Computed properties of Pd5AuCu2 (I4/mmm)

The starting structure is a calculated one from the Alexandria database (agm005842402).

Our DFT code relaxed the cell in r2SCAN, with our DFT code's soft PAW datasets, plane waves to 500 eV, Gaussian smearing of 0.1 eV. A copy was also relaxed with PBEsol (our DFT code).

Computing times, on virtual CPUs of a shared AMD EPYC server
Method | k-points | One run
r2SCAN (our DFT code) | 10×10×10 | 1.7 min on 1 CPU
PBEsol (our DFT code) | 10×10×10 | 65 s on 1 CPU
rMS-RPBEl (VASP) | 10×10×10 | not given
r2SCAN+SOC (our DFT code) | 10×10×10 | 59 s on 4 CPUs
HSE06 (our DFT code) | 8×8×8 | 45 s on 12 CPUs
HSE12s (our DFT code) | 8×8×8 | 42 s on 12 CPUs
One run is the wall time to compute the 8-atom cell from scratch, at fixed geometry with those k-points, plus any analysis of its bands, orbitals and charges, which differs between methods.

The resistivity is only the part that phonons cause in a perfect, ordered crystal, by the Boltzmann equation with harmonic phonons and no thermal expansion. In tests, half of 74 compounds measured 1.1 to 2 times r2SCAN's value, or 1.2 to 2.1 times PBEsol's, in part from their defects. A quarter measured more, carbides often several times as much, and a few about a third less than was computed. Spin-orbit coupling is left out, and can matter with Au: in tests with Ta, W, Re, Ir and Pt, leaving it out put the resistivity 4 to 36% low. The mean over directions is the inverse of the mean conductivity, and is near a polycrystal's value.

The crystal is tetragonal (I4/mmm). Its primitive cell in JSON:
{"lattice_angstrom": [[-2.7259, 2.7259, 3.8948], [2.7259, -2.7259, 3.8948], [2.7259, 2.7259, -3.8948]], "species": ["Cu", "Cu", "Pd", "Pd", "Pd", "Pd", "Pd", "Au"], "fractional": [[0.5, 0.0, 0.5], [0.0, 0.5, 0.5], [0.0, 0.0, 0.0], [0.5, 0.5, 0.5], [0.5, 0.0, 0.0], [0.0, 0.0, 0.5], [0.0, 0.5, 0.0], [0.5, 0.5, 0.0]]}

Property | Method and value
Formation energy (eV/atom) | r2SCAN gives −0.078, PBEsol gives −0.064
Volume per atom (Å³) | r2SCAN gives 14.47, PBEsol gives 14.13
Resistivity from phonons at 300 K (mean over directions), in μΩ cm | r2SCAN gives 7.22, PBEsol gives 6.62
Bulk modulus (GPa) | PBEsol gives 191

It has no band gap in r2SCAN, and the states at the Fermi level are mainly Pd d. It has none in HSE06 or HSE12s either. With denser meshes of phonons and over the Fermi surface, r2SCAN gives a resistivity from phonons at 300 K (mean over directions) of 6.61 μΩ cm.

At 0 K, r2SCAN finds no imaginary vibration in a supercell of 64 atoms.